Relaxed structures: InGa2AlO6

In InGa2AlO6, every In atom was replaced by Sc, Gd or Lu. Each began in the structure of InGa2AlO6, and the atoms and the lattice relaxed within its symmetry.

ScGa2AlO6 (Cm), relaxed in PBEsol (VASP):
{"group": "Cm", "cell": {"a": 12.471, "b": 3.08, "c": 5.839, "beta": 103.04}, "sites": [["Al", "2a", 0.412, 0.5, 0.2101], ["Ga", "2a", 0.094, 0, 0.7964], ["Ga", "2a", 0.1537, 0.5, 0.3106], ["O", "2a", 0.0118, 0.5, 0.7474], ["O", "2a", 0.1596, 0, 0.1107], ["O", "2a", 0.1688, 0, 0.5541], ["O", "2a", 0.3264, 0.5, 0.42], ["O", "2a", 0.3403, 0.5, 0.9114], ["O", "2a", 0.4894, 0, 0.254], ["Sc", "2a", 0.344, 0, 0.6853]]}

GdGa2AlO6 (Cm), spin-polarized, relaxed in PBEsol (VASP):
{"group": "Cm", "cell": {"a": 12.627, "b": 3.194, "c": 6.018, "beta": 102.04}, "sites": [["Al", "2a", 0.4105, 0.5, 0.2027], ["Ga", "2a", 0.1058, 0, 0.8091], ["Ga", "2a", 0.1474, 0.5, 0.3104], ["Gd", "2a", 0.3519, 0, 0.6715], ["O", "2a", 0.0301, 0.5, 0.7664], ["O", "2a", 0.1498, 0, 0.121], ["O", "2a", 0.1637, 0, 0.5471], ["O", "2a", 0.3185, 0.5, 0.3925], ["O", "2a", 0.3395, 0.5, 0.9187], ["O", "2a", 0.4829, 0, 0.2606]]}

GdGa2AlO6 (Cm), held on the lattice of InGa2AlO6, spin-polarized, relaxed in PBEsol (VASP):
{"group": "Cm", "cell": {"a": 12.531, "b": 3.11, "c": 5.904, "beta": 102.88}, "sites": [["Al", "2a", 0.0927, 0, 0.7962], ["Ga", "2a", 0.3515, 0, 0.6896], ["Ga", "2a", 0.3884, 0.5, 0.1918], ["Gd", "2a", 0.1458, 0.5, 0.3174], ["O", "2a", 0.0173, 0.5, 0.7523], ["O", "2a", 0.1755, 0, 0.0774], ["O", "2a", 0.1796, 0, 0.5994], ["O", "2a", 0.3356, 0.5, 0.4581], ["O", "2a", 0.3448, 0.5, 0.8788], ["O", "2a", 0.4689, 0, 0.2391]]}
